YSc2N3 (C2/m)

The starting structure is that of ScN (Fm-3m), with 1/3 of the Sc replaced by Y in one ordered arrangement.

How was it computed?
We optimised the atoms and lattice with plane-wave PBE in our DFT code, keeping the symmetry. We then ran the hybrid PBE0 (our DFT code) on the result. For comparison we relaxed it with the machine-learned potential MACE-MPA-0+D3(BJ).

Computing times, on virtual CPUs of a shared Intel Xeon (Granite Rapids) server
Method | k-points | One run
PBE (our DFT code) | 5×5×5 | 46 s on 1 CPU
r2SCAN (our DFT code) | 5×5×5 | 35 s on 1 CPU
PBE0 (our DFT code) | 3×3×3 | 3.8 min on 1 CPU
MACE-MPA-0+D3(BJ) | n/a | under 1 s on 1 CPU
One run is the wall time to compute the 12-atom cell from scratch, at fixed geometry with those k-points, plus any analysis of its bands, orbitals and charges, which differs between methods.

What does the calculation predict?
Property | Method and value
Band gap (eV) | PBE gives 0.06, PBE0 gives 1.60
Formation energy (eV/atom) | PBE gives −1.782, MACE-MPA-0+D3(BJ) gives −1.993
Volume per atom (Å³) | PBE gives 12.59, MACE-MPA-0+D3(BJ) gives 12.36
Bulk modulus (GPa) | PBE gives 181, MACE-MPA-0+D3(BJ) gives 184
Shear modulus (GPa) | PBE gives 137, MACE-MPA-0+D3(BJ) gives 149

G0W0@PBE in the program VASP has no result, as it needs a gap in the underlying bands, and they have none.

What is known of its stability?
At 0 K, PBE finds no imaginary vibration at the zone centre.

Where are the atoms?
data_YSc2N3
_symmetry_space_group_name_H-M 'C2/m'
_symmetry_Int_Tables_number 12
_cell_length_a 5.699
_cell_length_b 9.875
_cell_length_c 5.693
_cell_angle_alpha 90
_cell_angle_beta 109.46
_cell_angle_gamma 90
loop_
_atom_site_label
_atom_site_fract_x
_atom_site_fract_y
_atom_site_fract_z
N1 0.2516 0.1617 0.24
N2 0.7373 0 0.2408
Sc1 0 0.3365 0
Sc2 0 0 0
Sc3 0 0.5 0.5
Y1 0 0.1671 0.5

Y has 6 N at 2.38 Å; Sc has 6 N at 2.25 to 2.37 Å.